Relaxed structures: BaZrPbO5

Biaxial strain was applied to BaZrPbO5 in the (100) plane. Positive strain is tensile. Indices refer to the conventional cell of the ordered crystal (C2/c). The atoms and the rest of the lattice relaxed, so that the only stress is the imposed one.

BaZrPbO5 (C2/c), relaxed in HSE06 (VASP):
{"group": "C2/c", "cell": {"a": 7.388, "b": 10.0, "c": 7.873, "beta": 112.98}, "sites": [["Ba", "4e", 0, 0.3224, 0.75], ["O", "4e", 0, 0.0579, 0.75], ["O", "8f", 0.0985, 0.1988, 0.0895], ["O", "8f", 0.2019, 0.443, 0.4254], ["Pb", "4e", 0, 0.3146, 0.25], ["Zr", "4a", 0, 0, 0]]}

BaZrPbO5 (C2/c), -1% biaxial strain in the (100) plane, relaxed in HSE06 (VASP):
{"group": "C2/c", "cell": {"a": 7.381, "b": 9.901, "c": 7.794, "beta": 112.37}, "sites": [["Ba", "4e", 0, 0.3241, 0.75], ["O", "4e", 0, 0.0599, 0.75], ["O", "8f", 0.1017, 0.1988, 0.0902], ["O", "8f", 0.2025, 0.4416, 0.43], ["Pb", "4e", 0, 0.3153, 0.25], ["Zr", "4a", 0, 0, 0]]}

BaZrPbO5 (C2/c), -1% biaxial strain in the (100) plane, relaxed in PBEsol (VASP):
{"group": "C2/c", "cell": {"a": 7.299, "b": 9.889, "c": 7.753, "beta": 111.77}, "sites": [["Ba", "4e", 0, 0.3254, 0.75], ["O", "4e", 0, 0.0626, 0.75], ["O", "8f", 0.1051, 0.1984, 0.0884], ["O", "8f", 0.2012, 0.4431, 0.4391], ["Pb", "4e", 0, 0.3166, 0.25], ["Zr", "4a", 0, 0, 0]]}

BaZrPbO5 (C2/c), -1% biaxial strain in the (100) plane, relaxed in r2SCAN (VASP):
{"group": "C2/c", "cell": {"a": 7.31, "b": 9.953, "c": 7.772, "beta": 111.32}, "sites": [["Ba", "4e", 0, 0.3262, 0.75], ["O", "4e", 0, 0.062, 0.75], ["O", "8f", 0.1043, 0.1975, 0.0896], ["O", "8f", 0.2007, 0.441, 0.4387], ["Pb", "4e", 0, 0.3165, 0.25], ["Zr", "4a", 0, 0, 0]]}

BaZrPbO5 (C2/c), -0.5% biaxial strain in the (100) plane, relaxed in HSE06 (VASP):
{"group": "C2/c", "cell": {"a": 7.386, "b": 9.951, "c": 7.834, "beta": 112.68}, "sites": [["Ba", "4e", 0, 0.3233, 0.75], ["O", "4e", 0, 0.0589, 0.75], ["O", "8f", 0.1001, 0.1988, 0.0898], ["O", "8f", 0.2022, 0.4423, 0.4276], ["Pb", "4e", 0, 0.315, 0.25], ["Zr", "4a", 0, 0, 0]]}

BaZrPbO5 (C2/c), -0.5% biaxial strain in the (100) plane, relaxed in PBEsol (VASP):
{"group": "C2/c", "cell": {"a": 7.304, "b": 9.939, "c": 7.792, "beta": 112.11}, "sites": [["Ba", "4e", 0, 0.3245, 0.75], ["O", "4e", 0, 0.0615, 0.75], ["O", "8f", 0.1034, 0.1983, 0.0879], ["O", "8f", 0.2008, 0.4439, 0.4365], ["Pb", "4e", 0, 0.3162, 0.25], ["Zr", "4a", 0, 0, 0]]}

BaZrPbO5 (C2/c), -0.5% biaxial strain in the (100) plane, relaxed in r2SCAN (VASP):
{"group": "C2/c", "cell": {"a": 7.315, "b": 10.003, "c": 7.811, "beta": 111.66}, "sites": [["Ba", "4e", 0, 0.3254, 0.75], ["O", "4e", 0, 0.0609, 0.75], ["O", "8f", 0.1027, 0.1974, 0.0891], ["O", "8f", 0.2004, 0.4417, 0.4363], ["Pb", "4e", 0, 0.316, 0.25], ["Zr", "4a", 0, 0, 0]]}

BaZrPbO5 (C2/c), +0.5% biaxial strain in the (100) plane, relaxed in HSE06 (VASP):
{"group": "C2/c", "cell": {"a": 7.391, "b": 10.051, "c": 7.913, "beta": 113.27}, "sites": [["Ba", "4e", 0, 0.3217, 0.75], ["O", "4e", 0, 0.057, 0.75], ["O", "8f", 0.0971, 0.1987, 0.0893], ["O", "8f", 0.2016, 0.4436, 0.4232], ["Pb", "4e", 0, 0.3143, 0.25], ["Zr", "4a", 0, 0, 0]]}

BaZrPbO5 (C2/c), +0.5% biaxial strain in the (100) plane, relaxed in PBEsol (VASP):
{"group": "C2/c", "cell": {"a": 7.311, "b": 10.039, "c": 7.87, "beta": 112.74}, "sites": [["Ba", "4e", 0, 0.3228, 0.75], ["O", "4e", 0, 0.0595, 0.75], ["O", "8f", 0.1002, 0.1982, 0.0871], ["O", "8f", 0.2, 0.4455, 0.4318], ["Pb", "4e", 0, 0.3154, 0.25], ["Zr", "4a", 0, 0, 0]]}

BaZrPbO5 (C2/c), +0.5% biaxial strain in the (100) plane, relaxed in r2SCAN (VASP):
{"group": "C2/c", "cell": {"a": 7.322, "b": 10.104, "c": 7.889, "beta": 112.31}, "sites": [["Ba", "4e", 0, 0.3239, 0.75], ["O", "4e", 0, 0.0589, 0.75], ["O", "8f", 0.0996, 0.1974, 0.0883], ["O", "8f", 0.1997, 0.4431, 0.4316], ["Pb", "4e", 0, 0.3151, 0.25], ["Zr", "4a", 0, 0, 0]]}

BaZrPbO5 (C2/c), +1% biaxial strain in the (100) plane, relaxed in HSE06 (VASP):
{"group": "C2/c", "cell": {"a": 7.393, "b": 10.101, "c": 7.952, "beta": 113.55}, "sites": [["Ba", "4e", 0, 0.3209, 0.75], ["O", "4e", 0, 0.0562, 0.75], ["O", "8f", 0.0956, 0.1987, 0.0891], ["O", "8f", 0.2013, 0.4442, 0.4211], ["Pb", "4e", 0, 0.314, 0.25], ["Zr", "4a", 0, 0, 0]]}

BaZrPbO5 (C2/c), +1% biaxial strain in the (100) plane, relaxed in PBEsol (VASP):
{"group": "C2/c", "cell": {"a": 7.314, "b": 10.089, "c": 7.909, "beta": 113.05}, "sites": [["Ba", "4e", 0, 0.322, 0.75], ["O", "4e", 0, 0.0585, 0.75], ["O", "8f", 0.0986, 0.1981, 0.0867], ["O", "8f", 0.1996, 0.4462, 0.4295], ["Pb", "4e", 0, 0.3151, 0.25], ["Zr", "4a", 0, 0, 0]]}

BaZrPbO5 (C2/c), +1% biaxial strain in the (100) plane, relaxed in r2SCAN (VASP):
{"group": "C2/c", "cell": {"a": 7.324, "b": 10.154, "c": 7.928, "beta": 112.61}, "sites": [["Ba", "4e", 0, 0.3231, 0.75], ["O", "4e", 0, 0.058, 0.75], ["O", "8f", 0.0981, 0.1973, 0.088], ["O", "8f", 0.1993, 0.4438, 0.4294], ["Pb", "4e", 0, 0.3148, 0.25], ["Zr", "4a", 0, 0, 0]]}

BaZrPbO5 (C2/c), +1% biaxial strain in the (100) plane, other dimensions held, relaxed in HSE06 (VASP):
{"group": "C2/c", "cell": {"a": 7.399, "b": 10.101, "c": 7.952, "beta": 113.17}, "sites": [["Ba", "4e", 0, 0.3207, 0.75], ["O", "4e", 0, 0.056, 0.75], ["O", "8f", 0.0952, 0.1987, 0.0887], ["O", "8f", 0.2013, 0.4443, 0.4207], ["Pb", "4e", 0, 0.3147, 0.25], ["Zr", "4a", 0, 0, 0]]}

BaZrPbO5 (C2/c), +1% biaxial strain in the (100) plane, other dimensions held, relaxed in PBEsol (VASP):
{"group": "C2/c", "cell": {"a": 7.319, "b": 10.089, "c": 7.909, "beta": 112.63}, "sites": [["Ba", "4e", 0, 0.3218, 0.75], ["O", "4e", 0, 0.0584, 0.75], ["O", "8f", 0.0984, 0.1981, 0.0866], ["O", "8f", 0.1997, 0.4462, 0.429], ["Pb", "4e", 0, 0.3157, 0.25], ["Zr", "4a", 0, 0, 0]]}

BaZrPbO5 (C2/c), +1% biaxial strain in the (100) plane, other dimensions held, relaxed in r2SCAN (VASP):
{"group": "C2/c", "cell": {"a": 7.33, "b": 10.154, "c": 7.928, "beta": 112.2}, "sites": [["Ba", "4e", 0, 0.3229, 0.75], ["O", "4e", 0, 0.0579, 0.75], ["O", "8f", 0.0979, 0.1973, 0.0878], ["O", "8f", 0.1993, 0.4439, 0.429], ["Pb", "4e", 0, 0.3154, 0.25], ["Zr", "4a", 0, 0, 0]]}
